Relaxed structures: NiAl3

In NiAl3, one Al atom in 24 (3-fold site) was replaced by Cd, Hg or Pb. All runs used one cell of 32 atoms, in which the atoms and the lattice relaxed.

Cd substituting for Al (3-fold site) in NiAl3 (Pnma), 1 in 24, relaxed in r2SCAN:
32
Lattice="-6.646 -0.0082 4.7776 6.6342 -0.0263 4.7613 -0.0159 7.3126 4.7431" pbc="T T T"
Al -0.086 1.761 2.802
Cd 1.201 4.024 4.126
Al -3.398 1.79 4.357
Al 3.227 1.799 4.372
Ni -0.933 5.53 4.483
Ni 0.819 1.715 5.098
Al -1.169 0.389 5.405
Al 5.511 0.41 5.382
Al -1.158 3.23 5.392
Al -4.48 0.416 6.543
Al 2.191 0.399 6.529
Al -4.421 3.248 6.458
Al 2.167 3.179 6.558
Al 0.042 5.496 6.729
Ni -2.474 1.815 6.895
Ni 4.182 1.81 6.87
Ni -4.159 5.538 7.334
Ni 2.433 5.462 7.391
Al -0.087 1.797 7.545
Al -2.189 6.89 7.748
Al 4.421 6.88 7.745
Al -2.212 4.07 7.782
Al 4.431 4.058 7.76
Al 1.099 4.058 8.881
Al -5.52 6.89 8.884
Al 1.106 6.854 8.891
Ni -0.883 5.454 9.253
Ni 0.852 1.803 9.797
Al -3.23 5.542 9.945
Al 3.361 5.463 9.883
Al -1.139 3.206 10.168
Al 0.049 5.475 11.505

Cd substituting for Al (3-fold site) in NiAl3 (Pnma), 1 in 24, relaxed in PBEsol:
32
Lattice="-6.6378 -0.0136 4.7886 6.6249 -0.0187 4.7707 -0.0093 7.3165 4.7549" pbc="T T T"
Al -0.083 1.782 2.813
Cd 1.203 4.024 4.13
Al -3.392 1.798 4.364
Al 3.219 1.813 4.372
Ni -0.922 5.532 4.49
Ni 0.816 1.719 5.111
Al -1.169 0.384 5.422
Al 5.501 0.413 5.401
Al -1.15 3.237 5.404
Al 2.186 0.399 6.538
Al -4.423 3.25 6.48
Al -4.477 0.407 6.552
Al 2.159 3.196 6.562
Al 0.052 5.49 6.735
Ni -2.472 1.814 6.904
Ni 4.172 1.816 6.881
Ni -4.145 5.537 7.359
Ni 2.439 5.471 7.417
Al -0.087 1.803 7.567
Al -2.196 4.068 7.795
Al 4.433 4.061 7.781
Al -2.177 6.896 7.774
Al 4.425 6.894 7.768
Al 1.106 4.056 8.9
Al -5.504 6.889 8.902
Al 1.11 6.864 8.906
Ni -0.876 5.458 9.273
Ni 0.848 1.805 9.822
Al 3.364 5.469 9.913
Al -3.229 5.52 9.971
Al -1.143 3.213 10.19
Al 0.057 5.469 11.529

Cd substituting for Al (3-fold site) in NiAl3 (Pnma), 1 in 24, relaxed in HSE06:
32
Lattice="-6.6428 -0.0133 4.8025 6.6291 -0.0212 4.7836 -0.0112 7.318 4.7666" pbc="T T T"
Al -0.085 1.773 2.828
Cd 1.197 4.035 4.143
Al -3.393 1.796 4.369
Al 3.224 1.816 4.383
Ni -0.94 5.541 4.513
Ni 0.819 1.713 5.117
Al -1.167 0.385 5.443
Al 5.507 0.414 5.422
Al -1.159 3.235 5.427
Al 2.185 0.394 6.547
Al -4.421 3.251 6.484
Al -4.479 0.412 6.566
Al 2.162 3.184 6.583
Al 0.045 5.493 6.75
Ni -2.469 1.814 6.934
Ni 4.179 1.812 6.905
Ni -4.152 5.54 7.367
Ni 2.435 5.47 7.423
Al -0.081 1.802 7.59
Al -2.203 4.069 7.827
Al 4.433 4.06 7.808
Al -2.186 6.895 7.801
Al 4.426 6.892 7.792
Al 1.104 4.055 8.914
Al -5.511 6.894 8.915
Al 1.109 6.86 8.921
Ni -0.879 5.456 9.302
Ni 0.854 1.801 9.842
Al 3.355 5.466 9.941
Al -3.223 5.529 10.009
Al -1.138 3.21 10.227
Al 0.055 5.47 11.551

Hg substituting for Al (3-fold site) in NiAl3 (Pnma), 1 in 24, relaxed in r2SCAN:
32
Lattice="-6.6489 -0.007 4.7808 6.6312 -0.0215 4.7566 -0.0169 7.321 4.747" pbc="T T T"
Al -0.094 1.759 2.799
Hg 1.233 3.996 4.1
Al -3.4 1.794 4.358
Al 3.231 1.791 4.368
Ni -0.925 5.533 4.477
Ni 0.808 1.705 5.104
Al -1.179 0.394 5.407
Al 5.513 0.409 5.38
Al -1.15 3.241 5.389
Al -4.486 0.417 6.548
Al 2.184 0.412 6.534
Al -4.408 3.25 6.462
Al 2.145 3.203 6.551
Al 0.039 5.51 6.735
Ni -2.474 1.819 6.897
Ni 4.169 1.823 6.857
Ni -4.155 5.556 7.327
Ni 2.427 5.476 7.406
Al -0.091 1.808 7.551
Al 4.42 6.891 7.746
Al -2.192 4.082 7.77
Al 4.412 4.068 7.755
Al -2.192 6.906 7.758
Al 1.09 4.07 8.889
Al -5.519 6.901 8.894
Al 1.095 6.862 8.9
Ni -0.898 5.464 9.267
Ni 0.845 1.816 9.804
Al 3.364 5.475 9.881
Al -3.248 5.552 9.954
Al -1.152 3.214 10.166
Al 0.038 5.486 11.516

Hg substituting for Al (3-fold site) in NiAl3 (Pnma), 1 in 24, relaxed in PBEsol:
32
Lattice="-6.6398 -0.0134 4.7924 6.6215 -0.0142 4.7672 -0.0096 7.3246 4.7587" pbc="T T T"
Al -0.089 1.783 2.812
Hg 1.236 4 4.112
Al -3.393 1.801 4.365
Al 3.221 1.808 4.369
Ni -0.914 5.536 4.485
Ni 0.804 1.709 5.119
Al -1.18 0.388 5.424
Al 5.502 0.412 5.4
Al -1.144 3.246 5.402
Al 2.179 0.41 6.542
Al -4.411 3.251 6.483
Al -4.482 0.407 6.557
Al 2.139 3.215 6.561
Al 0.05 5.503 6.741
Ni -2.473 1.817 6.906
Ni 4.161 1.828 6.87
Ni 2.433 5.484 7.432
Ni -4.141 5.553 7.352
Al -0.091 1.81 7.574
Al -2.18 4.078 7.786
Al 4.417 4.069 7.777
Al -2.179 6.91 7.782
Al 4.424 6.905 7.769
Al 1.097 4.068 8.909
Al -5.501 6.9 8.911
Al 1.099 6.872 8.914
Ni -0.889 5.467 9.285
Ni 0.841 1.817 9.829
Al 3.366 5.48 9.912
Al -3.243 5.529 9.982
Al -1.154 3.22 10.191
Al 0.047 5.477 11.54

Hg substituting for Al (3-fold site) in NiAl3 (Pnma), 1 in 24, relaxed in HSE06:
32
Lattice="-6.6447 -0.0128 4.806 6.6248 -0.0148 4.7784 -0.0111 7.3237 4.771" pbc="T T T"
Al -0.09 1.779 2.826
Hg 1.232 4.009 4.122
Al -3.393 1.8 4.371
Al 3.225 1.812 4.377
Ni -0.931 5.543 4.505
Ni 0.808 1.705 5.123
Al -1.178 0.391 5.443
Al 5.51 0.414 5.421
Al -1.148 3.246 5.424
Al -4.411 3.249 6.493
Al -4.485 0.41 6.569
Al 2.177 0.408 6.55
Al 2.138 3.208 6.577
Al 0.044 5.501 6.754
Ni -2.47 1.816 6.934
Ni 4.166 1.826 6.892
Ni 2.429 5.483 7.441
Ni -4.147 5.555 7.359
Al -0.086 1.81 7.596
Al -2.185 4.08 7.814
Al 4.415 4.068 7.803
Al -2.187 6.907 7.809
Al 4.425 6.902 7.792
Al 1.095 4.067 8.924
Al -5.507 6.899 8.926
Al 1.096 6.868 8.929
Ni -0.895 5.464 9.317
Ni 0.847 1.815 9.847
Al 3.359 5.475 9.939
Al -3.242 5.533 10.019
Al -1.152 3.217 10.224
Al 0.044 5.477 11.565

Pb substituting for Al (3-fold site) in NiAl3 (Pnma), 1 in 24, relaxed in r2SCAN:
32
Lattice="-6.6301 0.013 4.8219 6.6174 -0.0424 4.8042 -0.0371 7.3652 4.7908" pbc="T T T"
Al -0.083 1.7 2.791
Pb 1.194 4.013 4.11
Al -3.386 1.771 4.367
Al 3.295 1.708 4.451
Ni -0.909 5.547 4.534
Ni 0.81 1.734 5.153
Al 5.511 0.368 5.443
Al -1.186 0.419 5.459
Al -1.258 3.271 5.5
Al -4.347 3.283 6.408
Al -4.479 0.417 6.583
Al 2.183 0.394 6.573
Al 2.179 3.194 6.66
Al -0.013 5.549 6.831
Ni 4.175 1.809 6.925
Ni -2.495 1.828 6.987
Ni -4.177 5.585 7.363
Ni 2.406 5.491 7.483
Al -0.096 1.822 7.608
Al -2.222 6.948 7.843
Al 4.397 6.925 7.838
Al -2.221 4.087 7.905
Al 4.414 4.069 7.858
Al -5.516 7.017 8.942
Al 1.059 4.103 8.959
Al 1.077 6.922 8.96
Ni -0.916 5.514 9.336
Ni 0.844 1.837 9.872
Al 3.333 5.536 9.952
Al -3.221 5.631 10.105
Al -1.134 3.259 10.304
Al -0.016 5.62 11.566

Pb substituting for Al (3-fold site) in NiAl3 (Pnma), 1 in 24, relaxed in PBEsol:
32
Lattice="-6.6196 -0.0016 4.8334 6.6067 -0.0323 4.8154 -0.0234 7.3664 4.7987" pbc="T T T"
Al -0.085 1.728 2.808
Pb 1.211 4.025 4.133
Al 3.283 1.729 4.448
Al -3.379 1.779 4.374
Ni -0.894 5.55 4.54
Ni 0.805 1.734 5.17
Al -1.188 0.407 5.475
Al 5.501 0.375 5.461
Al -1.244 3.266 5.507
Al -4.358 3.276 6.436
Al -4.479 0.402 6.597
Al 2.178 0.392 6.578
Al 2.174 3.202 6.678
Al 0.008 5.531 6.833
Ni 4.165 1.811 6.934
Ni -2.494 1.82 6.993
Ni -4.157 5.578 7.376
Ni 2.42 5.496 7.508
Al -0.1 1.826 7.634
Al -2.209 4.08 7.915
Al 4.429 4.066 7.876
Al -2.203 6.946 7.859
Al 4.411 6.938 7.856
Al 1.072 4.099 8.983
Al 1.087 6.928 8.971
Al -5.487 7.007 8.954
Ni -0.901 5.513 9.345
Ni 0.84 1.832 9.896
Al 3.344 5.53 9.978
Al -3.199 5.604 10.14
Al -1.136 3.258 10.322
Al 0.005 5.594 11.581

Pb substituting for Al (3-fold site) in NiAl3 (Pnma), 1 in 24, relaxed in HSE06:
32
Lattice="-6.6209 0.0057 4.8474 6.6093 -0.0328 4.8311 -0.0272 7.3613 4.8186" pbc="T T T"
Al -0.082 1.724 2.82
Pb 1.206 4.026 4.138
Al -3.374 1.783 4.384
Al 3.294 1.726 4.46
Ni -0.902 5.546 4.567
Ni 0.813 1.736 5.178
Al -1.185 0.417 5.496
Al 5.506 0.374 5.488
Al -1.246 3.271 5.537
Al -4.359 3.271 6.455
Al -4.477 0.408 6.609
Al 2.179 0.396 6.592
Al 2.179 3.203 6.69
Al -0.002 5.53 6.858
Ni -2.489 1.827 7.023
Ni 4.17 1.811 6.963
Ni -4.171 5.579 7.386
Ni 2.415 5.493 7.533
Al -0.094 1.83 7.659
Al -2.215 4.084 7.948
Al 4.429 4.064 7.912
Al -2.216 6.941 7.898
Al 4.411 6.934 7.892
Al 1.07 4.103 9.009
Al 1.081 6.925 8.995
Al -5.493 7.009 8.979
Ni -0.912 5.512 9.384
Ni 0.846 1.837 9.919
Al 3.338 5.528 10.014
Al -3.203 5.602 10.188
Al -1.134 3.26 10.364
Al -0.006 5.599 11.614
